RbTlCrF6 (Imma)

The starting structure is that of CsAgInF6 (Imma), with In replaced by Cr, Ag replaced by Tl, and Cs replaced by Rb.

VASP relaxed the atoms and the lattice in PBE+U, with PBE PAW potentials (F, Cr_pv, Rb_sv, Tl_d), a 520 eV cutoff, Gaussian smearing of 0.05 eV, U = 3.7 eV on Cr d and 4×4×4 k-points along the computed cell's own vectors. r2SCAN was run once at that geometry, with no U, from the same starting spins. Its potential for Cr has the 3p shell in the core. The spins are collinear and spin–orbit coupling is left out, so no moment has an orbital part. An atom's moment is the part within a sphere round it, so the atoms' moments needn't add up to the cell's. In a test, such moments on V to Ni lay typically 0.2 to 0.4 μB from measured ordered moments. In a test, a search of spin orders like the one below ended with antiparallel spins for three in four known antiferromagnets, and with parallel ones for seven in eight ferromagnets.

Computing times, on virtual CPUs of a shared Intel Xeon server
Method | k-points | Work | Runs | Total CPU time
PBE+U (VASP) | 4×4×4 | 1 cell of 18 atoms, relaxed | 4 | 3.7 h
r2SCAN (VASP) | 4×4×4 | 1 cell of 18 atoms, fixed geometry | 1 | 1.7 h
A total includes any relaxation, mostly from another method's geometry, and further runs for band edges, spin states, other properties or references, whose cells and meshes can differ.

A machine-learned potential finds that the relaxed structure, once disturbed, distorts and gains about 26 meV per atom or more. The atoms moved far, or the cell changed much in shape, as it relaxed. So its bonds may not be those of the starting structure. In a metal, r2SCAN tends to overstate moments. The PBE+U formation energy is against the pure elements, each relaxed by the same method but with no U on Cr. It includes the fitted corrections of Wang et al. (2021) that the Materials Project uses: −0.462 eV for each F and −1.999 eV for each Cr. In a test on known compounds, such values lay typically 0.05 eV per atom from measured enthalpies, and over 0.18 in one case of ten. It doesn't show whether the crystal is stable against other compounds.

The crystal is orthorhombic (Imma). Its 18-atom cell in POSCAR format:
RbTlCrF6
1.0
-3.9672 3.7973 5.2683
3.9672 -3.7973 5.2683
3.9672 3.7973 -5.2683
F Cr Rb Tl
12 2 2 2
Direct
0.7019 0.9519 0.75
0.3889 0.6389 0.75
0.9036 0.7001 0.8606
0.3395 0.043 0.6394
0.9036 0.043 0.2035
0.3395 0.7001 0.2965
0.2981 0.0481 0.25
0.6111 0.3611 0.25
0.0964 0.2999 0.1394
0.6605 0.957 0.3606
0.0964 0.957 0.7965
0.6605 0.2999 0.7035
0.5 0 0.5
0 0 0
0.9087 0.6587 0.25
0.0913 0.3413 0.75
0.5 0 0
0.5 0.5 0.5

Spin moments in μB, in the same order of atoms:
PBE+U: −0.01 −0.03 −0.01 −0.01 −0.01 −0.01 −0.01 −0.03 −0.01 −0.01 −0.01 −0.01 2.89 2.89 0.00 0.00 −0.08 −0.08
r2SCAN: 0.00 −0.03 0.00 0.00 0.00 0.00 0.00 −0.03 0.00 0.00 0.00 0.00 2.82 2.82 0.00 0.00 −0.08 −0.08

Property | Method and value
Net spin moment of the 18-atom cell | PBE+U gives 5.54 μB, r2SCAN gives 5.50 μB
Formation energy | PBE+U gives −2.744 eV/atom
Volume | PBE+U gives 17.64 Å³ per atom

In PBE+U the state given has parallel spins, and no gap or one of under 0.1 eV. Its spins started with sizes of 4 μB on Cr. The crystal was first relaxed from a start with parallel spins, and one other pattern of signs was then tried at that geometry. The first state is the one given. The other had antiparallel spins that cancel, and lay 6 meV per atom of Cr above it. So small a difference leaves the true order open. The relaxation kept the symmetry of the atoms and their starting spins. Any distortions of under 0.02 Å were then averaged out.